Relaxed structures: InGaP2

One point defect at a time was put into InGaP2: In vacancy; P-on-In antisite. The perfect cell has 32 atoms. Its lattice was held, and the atoms relaxed.

A neutral In vacancy in InGaP2 (P-4m2), 32-atom cell, spin-polarized, relaxed in PBEsol (VASP):
{"group": "I-42m", "cell": {"a": 11.283, "c": 11.376}, "sites": [["Ga", "16j", 0.0006, 0.2453, 0.747], ["In", "2b", 0, 0, 0.5], ["In", "4c", 0, 0.5, 0], ["In", "8i", 0.2336, 0.2336, 0.9986], ["P", "8i", 0.1025, 0.1025, 0.8646], ["P", "8i", 0.1321, 0.1321, 0.3721], ["P", "16j", 0.1236, 0.3716, 0.1366]]}

A neutral P-on-In antisite in InGaP2 (P-4m2), 32-atom cell, relaxed in PBEsol (VASP):
{"group": "I-42m", "cell": {"a": 11.283, "c": 11.376}, "sites": [["Ga", "16j", 0.0016, 0.249, 0.2507], ["In", "2b", 0, 0, 0.5], ["In", "4c", 0, 0.5, 0], ["In", "8i", 0.2447, 0.2447, 0], ["P", "2a", 0, 0, 0], ["P", "8i", 0.1169, 0.1169, 0.8656], ["P", "8i", 0.1274, 0.1274, 0.367], ["P", "16j", 0.1252, 0.3747, 0.1362]]}
